Relaxed structures: LiMgCl2Br

Films of LiMgCl2Br with (010) faces were cut to different thicknesses. Each has the bulk's composition, and bare surfaces. Indices refer to the conventional cell of the ordered crystal (P21/m). The in-plane lattice was held at the bulk's, and all atoms relaxed.

LiMgCl2Br (P21/m), relaxed in r2SCAN+D3(BJ):
{"group": "P2_1/m", "cell": {"a": 6.386, "b": 3.758, "c": 9.32, "beta": 104.27}, "sites": [["Br", "2e", 0.48, 0.25, 0.6684], ["Cl", "2e", 0.0008, 0.75, 0.6654], ["Cl", "2e", 0.2706, 0.25, 0.9896], ["Li", "2e", 0.1915, 0.75, 0.4589], ["Mg", "2e", 0.3586, 0.75, 0.8372]]}

The (010) surface of LiMgCl2Br (P21/m), 5.6 Å film, relaxed in HSE06:
15
Lattice="9.4999 -0.0001 0 -1.7176 6.3303 0 0 0 16.7531" pbc="T T F"
Cl 6.033 1.093 5.394
Br 2.306 2.986 6.497
Cl -0.915 4.405 6.494
Li 4.017 1.207 6.571
Mg 7.345 2.468 6.645
Cl 8.714 1.453 8.377
Br 5.6 3.241 8.377
Mg 0.563 3.765 8.377
Li 3.379 4.247 8.377
Cl 1.897 6.039 8.377
Mg 7.345 2.468 10.108
Li 4.017 1.207 10.182
Br 2.306 2.986 10.256
Cl -0.915 4.405 10.259
Cl 6.033 1.093 11.359

The (010) surface of LiMgCl2Br (P21/m), 5.6 Å film, relaxed in PBEsol:
15
Lattice="9.3731 0 0 -1.6947 6.2577 0 0 0 16.7531" pbc="T T F"
Cl 5.975 0.991 5.399
Br 2.275 3.029 6.49
Cl -0.963 4.38 6.514
Li 3.983 1.249 6.599
Mg 7.28 2.377 6.647
Cl 8.679 1.406 8.377
Br 5.479 3.047 8.377
Mg 0.544 3.758 8.377
Li 3.353 4.286 8.377
Cl 1.799 6.021 8.377
Mg 7.28 2.377 10.107
Li 3.983 1.249 10.154
Cl -0.963 4.38 10.239
Br 2.275 3.029 10.263
Cl 5.975 0.991 11.354

The (010) surface of LiMgCl2Br (P21/m), 5.6 Å film, relaxed in r2SCAN:
15
Lattice="9.4466 0.031 0 -1.6873 6.2815 0 0 0 16.7531" pbc="T T F"
Cl 6.045 1.016 5.423
Br 2.301 3.031 6.483
Cl -0.952 4.395 6.504
Li 4.001 1.234 6.563
Mg 7.336 2.435 6.65
Cl 8.739 1.457 8.377
Br 5.558 3.155 8.377
Mg 0.559 3.783 8.377
Li 3.386 4.296 8.377
Cl 1.835 6.048 8.377
Mg 7.336 2.435 10.103
Li 4.001 1.234 10.19
Cl -0.952 4.395 10.249
Br 2.301 3.031 10.271
Cl 6.045 1.016 11.331

The (010) surface of LiMgCl2Br (P21/m), 5.6 Å film, relaxed in r2SCAN+D3(BJ):
15
Lattice="9.3186 0.0838 0 -1.6289 6.1761 0 0 0 16.7531" pbc="T T F"
Cl 6.008 0.915 5.47
Br 2.294 3.068 6.465
Cl -0.976 4.348 6.504
Li 3.957 1.253 6.56
Mg 7.276 2.393 6.653
Cl 8.708 1.464 8.377
Br 5.487 3.086 8.377
Mg 0.553 3.771 8.377
Li 3.372 4.326 8.377
Cl 1.765 6.026 8.377
Mg 7.276 2.393 10.1
Li 3.957 1.253 10.193
Cl -0.976 4.348 10.249
Br 2.294 3.068 10.288
Cl 6.008 0.915 11.283

The (010) surface of LiMgCl2Br (P21/m), 7.5 Å film, relaxed in HSE06:
20
Lattice="9.4999 -0.0001 0 -1.7176 6.3303 0 0 0 18.6296" pbc="T T F"
Br 2.707 2.997 4.988
Cl 8.22 4.148 5.074
Cl 6.217 0.678 5.484
Mg 0.723 3.816 6.274
Li 4.13 1.457 6.429
Li 3.831 4.906 6.385
Mg 7.255 2.524 6.503
Cl 1.725 5.675 7.316
Cl -0.232 2.163 7.675
Br 5.29 3.376 7.8
Br 2.492 2.954 10.829
Cl 8.014 4.167 10.954
Cl 6.057 0.655 11.314
Mg 0.528 3.806 12.127
Li 3.952 1.424 12.245
Li 3.652 4.873 12.2
Mg 7.059 2.514 12.356
Cl 1.565 5.653 13.146
Cl -0.438 2.182 13.555
Br 5.076 3.333 13.642

The (010) surface of LiMgCl2Br (P21/m), 7.5 Å film, relaxed in PBEsol:
20
Lattice="9.3731 0 0 -1.6947 6.2577 0 0 0 18.6296" pbc="T T F"
Br 2.703 3.045 4.895
Cl 8.098 4.206 5.046
Cl 6.138 0.732 5.38
Mg 0.737 3.839 6.219
Li 3.818 4.909 6.324
Li 4.072 1.497 6.359
Mg 7.162 2.552 6.457
Cl 1.743 5.669 7.298
Cl -0.193 2.169 7.616
Br 5.201 3.363 7.781
Br 2.477 2.895 10.849
Cl 7.872 4.088 11.014
Cl 5.935 0.589 11.332
Mg 0.516 3.706 12.173
Li 3.861 1.349 12.306
Li 3.606 4.761 12.271
Mg 6.941 2.419 12.41
Cl 1.54 5.526 13.249
Cl -0.42 2.051 13.583
Br 4.976 3.213 13.735

The (010) surface of LiMgCl2Br (P21/m), 7.5 Å film, relaxed in r2SCAN:
20
Lattice="9.4466 0.031 0 -1.6873 6.2815 0 0 0 18.6296" pbc="T T F"
Br 2.712 3.014 5.31
Cl 8.202 4.227 5.436
Cl 6.148 0.716 5.745
Mg 0.746 3.796 6.642
Li 3.835 4.916 6.699
Li 4.097 1.487 6.79
Mg 7.234 2.528 6.77
Cl 1.736 5.656 7.707
Cl -0.203 2.024 7.904
Br 5.316 3.418 8.109
Br 2.444 2.895 10.52
Cl 7.962 4.289 10.725
Cl 6.023 0.656 10.922
Li 3.662 4.826 11.839
Li 3.924 1.397 11.931
Mg 0.526 3.784 11.86
Mg 7.013 2.516 11.988
Cl 1.612 5.597 12.885
Cl -0.443 2.086 13.193
Br 5.048 3.299 13.32

The (010) surface of LiMgCl2Br (P21/m), 9.4 Å film, relaxed in HSE06:
25
Lattice="9.4999 -0.0001 0 -1.7176 6.3303 0 0 0 20.5062" pbc="T T F"
Cl 6.026 0.564 5.998
Br 2.465 3.372 6.439
Cl -1.003 4.227 6.353
Mg 7.32 2.306 6.833
Li 4.004 1.539 6.857
Li 3.691 5.224 7.875
Mg 0.596 3.837 8.231
Cl 1.463 6.201 8.271
Cl 8.908 1.501 8.411
Br 5.564 3.198 8.429
Cl 6.115 0.107 10.253
Li 3.811 0.969 10.253
Mg 7.347 2.201 10.253
Br 2.245 3.124 10.253
Cl -0.95 4.37 10.253
Cl 8.908 1.501 12.096
Br 5.564 3.198 12.077
Cl 1.463 6.201 12.235
Mg 0.596 3.837 12.275
Li 3.691 5.224 12.631
Li 4.004 1.539 13.649
Mg 7.32 2.306 13.673
Br 2.465 3.372 14.068
Cl -1.003 4.227 14.153
Cl 6.026 0.564 14.508

The (010) surface of LiMgCl2Br (P21/m), 9.4 Å film, relaxed in PBEsol:
25
Lattice="9.3731 0 0 -1.6947 6.2577 0 0 0 20.5062" pbc="T T F"
Cl 5.95 0.49 6.04
Cl -1.032 4.209 6.395
Br 2.431 3.382 6.464
Li 3.937 1.509 6.855
Mg 7.233 2.242 6.862
Li 3.63 5.164 7.992
Mg 0.575 3.826 8.255
Cl 1.405 6.183 8.324
Cl 8.849 1.463 8.427
Br 5.459 3.093 8.47
Cl 6.08 0.024 10.253
Li 3.842 1.067 10.253
Mg 7.281 2.142 10.253
Br 2.248 3.166 10.253
Cl -0.977 4.341 10.253
Br 5.459 3.093 12.036
Cl 8.849 1.463 12.079
Cl 1.405 6.183 12.182
Mg 0.575 3.826 12.252
Li 3.63 5.164 12.514
Mg 7.233 2.242 13.645
Li 3.937 1.509 13.651
Br 2.431 3.382 14.042
Cl -1.032 4.209 14.111
Cl 5.95 0.49 14.466

The (010) surface of LiMgCl2Br (P21/m), 9.4 Å film, relaxed in r2SCAN:
25
Lattice="9.4466 0.031 0 -1.6873 6.2815 0 0 0 20.5062" pbc="T T F"
Cl 6.026 0.532 6.014
Br 2.44 3.369 6.428
Cl -1.033 4.232 6.38
Li 3.977 1.522 6.824
Mg 7.3 2.295 6.838
Li 3.702 5.186 7.929
Mg 0.591 3.845 8.236
Cl 1.451 6.196 8.292
Cl 8.903 1.51 8.414
Br 5.527 3.158 8.439
Cl 6.12 0.082 10.253
Li 3.83 1.036 10.253
Mg 7.335 2.194 10.253
Br 2.252 3.152 10.253
Cl -0.968 4.362 10.253
Cl 8.903 1.51 12.092
Br 5.527 3.158 12.068
Cl 1.451 6.196 12.214
Mg 0.591 3.845 12.27
Li 3.702 5.186 12.577
Li 3.977 1.522 13.682
Mg 7.3 2.295 13.668
Br 2.44 3.369 14.078
Cl -1.033 4.232 14.126
Cl 6.026 0.532 14.492

The (010) surface of LiMgCl2Br (P21/m), 9.4 Å film, relaxed in r2SCAN+D3(BJ):
25
Lattice="9.3186 0.0838 0 -1.6289 6.1761 0 0 0 20.5062" pbc="T T F"
Cl 5.977 0.507 6.025
Br 2.407 3.349 6.416
Cl -1.051 4.211 6.409
Li 3.93 1.504 6.806
Mg 7.229 2.282 6.843
Li 3.685 5.113 7.976
Mg 0.587 3.819 8.246
Cl 1.449 6.148 8.318
Cl 8.838 1.521 8.418
Br 5.45 3.109 8.452
Cl 6.079 0.065 10.253
Li 3.831 1.087 10.253
Mg 7.272 2.182 10.253
Br 2.245 3.149 10.253
Cl -0.975 4.323 10.253
Cl 8.838 1.521 12.088
Br 5.45 3.109 12.055
Cl 1.449 6.148 12.188
Mg 0.587 3.819 12.26
Li 3.685 5.113 12.531
Li 3.93 1.504 13.7
Mg 7.229 2.282 13.664
Br 2.407 3.349 14.09
Cl -1.051 4.211 14.097
Cl 5.977 0.507 14.481

The (010) surface of LiMgCl2Br (P21/m), 11.3 Å film, relaxed in HSE06:
30
Lattice="9.4999 -0.0001 0 -1.7176 6.3303 0 0 0 22.3827" pbc="T T F"
Cl 5.973 0.721 5.995
Cl -1.062 4.35 6.315
Br 2.431 3.522 6.394
Li 3.961 1.698 6.908
Mg 7.271 2.439 6.876
Li 3.669 5.38 7.793
Mg 0.555 3.989 8.16
Cl 3.153 0.005 8.309
Cl 8.88 1.68 8.449
Br 5.511 3.331 8.459
Cl 6.155 0.193 10.071
Br 2.227 3.223 10.196
Cl -1.021 4.564 10.17
Li 3.829 1.077 10.365
Mg 7.288 2.359 10.355
Mg 0.495 3.971 12.027
Li 3.953 5.253 12.017
Cl 8.804 1.766 12.213
Br 5.556 3.107 12.186
Cl 1.628 6.137 12.311
Br 2.271 2.999 13.923
Cl -1.098 4.65 13.934
Cl 4.629 6.325 14.073
Mg 7.228 2.341 14.223
Li 4.114 0.95 14.589
Mg 0.511 3.891 15.507
Li 3.821 4.632 15.475
Br 5.351 2.808 15.988
Cl 8.845 1.98 16.067
Cl 1.809 5.609 16.388

The (010) surface of LiMgCl2Br (P21/m), 11.3 Å film, relaxed in PBEsol:
30
Lattice="9.3731 0 0 -1.6947 6.2577 0 0 0 22.3827" pbc="T T F"
Cl 5.891 0.662 6.039
Br 2.39 3.532 6.435
Cl -1.092 4.339 6.371
Li 3.893 1.675 6.928
Mg 7.182 2.383 6.917
Li 3.609 5.326 7.896
Mg 0.531 3.987 8.202
Cl 3.079 0.062 8.386
Cl 8.821 1.648 8.477
Br 5.407 3.235 8.513
Cl 6.119 0.117 10.077
Br 2.23 3.266 10.219
Cl -1.058 4.534 10.177
Li 3.885 1.172 10.395
Mg 7.218 2.292 10.356
Mg 0.461 3.966 12.026
Li 3.793 5.086 11.988
Cl 8.737 1.724 12.205
Br 5.448 2.991 12.164
Cl 1.559 6.14 12.305
Br 2.271 3.022 13.87
Cl -1.142 4.61 13.905
Cl 4.599 6.195 13.997
Mg 7.148 2.271 14.181
Li 4.07 0.932 14.487
Mg 0.496 3.875 15.465
Li 3.785 4.583 15.454
Br 5.288 2.726 15.948
Cl 8.771 1.918 16.012
Cl 1.788 5.596 16.343

The (010) surface of LiMgCl2Br (P21/m), 11.3 Å film, relaxed in r2SCAN:
30
Lattice="9.4466 0.031 0 -1.6873 6.2815 0 0 0 22.3827" pbc="T T F"
Cl 5.974 0.695 6.004
Cl -1.09 4.362 6.348
Br 2.405 3.516 6.389
Li 3.939 1.683 6.883
Mg 7.252 2.433 6.879
Li 3.683 5.338 7.836
Mg 0.55 3.996 8.172
Cl 3.118 0.045 8.335
Cl 8.875 1.689 8.449
Br 5.477 3.293 8.467
Cl 6.158 0.168 10.076
Br 2.233 3.246 10.207
Cl -1.04 4.55 10.178
Li 3.857 1.14 10.374
Mg 7.276 2.341 10.351
Mg 0.483 3.972 12.031
Li 3.902 5.173 12.009
Cl 8.8 1.763 12.205
Br 5.526 3.067 12.176
Cl 1.601 6.144 12.307
Br 2.283 3.02 13.915
Cl -1.115 4.623 13.933
Cl 4.641 6.267 14.048
Mg 7.21 2.316 14.211
Li 4.076 0.974 14.546
Mg 0.507 3.88 15.504
Li 3.82 4.629 15.5
Cl 8.849 1.951 16.035
Br 5.354 2.797 15.994
Cl 1.785 5.617 16.379

The (010) surface of LiMgCl2Br (P21/m), 11.3 Å film, relaxed in r2SCAN+D3(BJ):
30
Lattice="9.3186 0.0838 0 -1.6289 6.1761 0 0 0 22.3827" pbc="T T F"
Cl 5.93 0.663 6.016
Br 2.373 3.486 6.386
Cl -1.105 4.337 6.387
Li 3.896 1.657 6.868
Mg 7.186 2.412 6.885
Li 3.674 5.257 7.883
Mg 0.549 3.966 8.193
Cl 3.063 0.096 8.367
Cl 8.812 1.692 8.457
Br 5.404 3.232 8.482
Cl 6.116 0.146 10.089
Br 2.229 3.238 10.219
Cl -1.049 4.501 10.184
Li 3.86 1.185 10.379
Mg 7.216 2.316 10.351
Mg 0.474 3.944 12.032
Li 3.83 5.075 12.004
Cl 8.739 1.759 12.198
Br 5.461 3.022 12.164
Cl 1.574 6.113 12.294
Br 2.286 3.028 13.901
Cl -1.123 4.568 13.926
Cl 4.627 6.164 14.015
Mg 7.141 2.294 14.19
Li 4.015 1.003 14.5
Mg 0.504 3.848 15.498
Li 3.793 4.603 15.515
Cl 8.794 1.923 15.996
Br 5.317 2.774 15.997
Cl 1.76 5.597 16.366
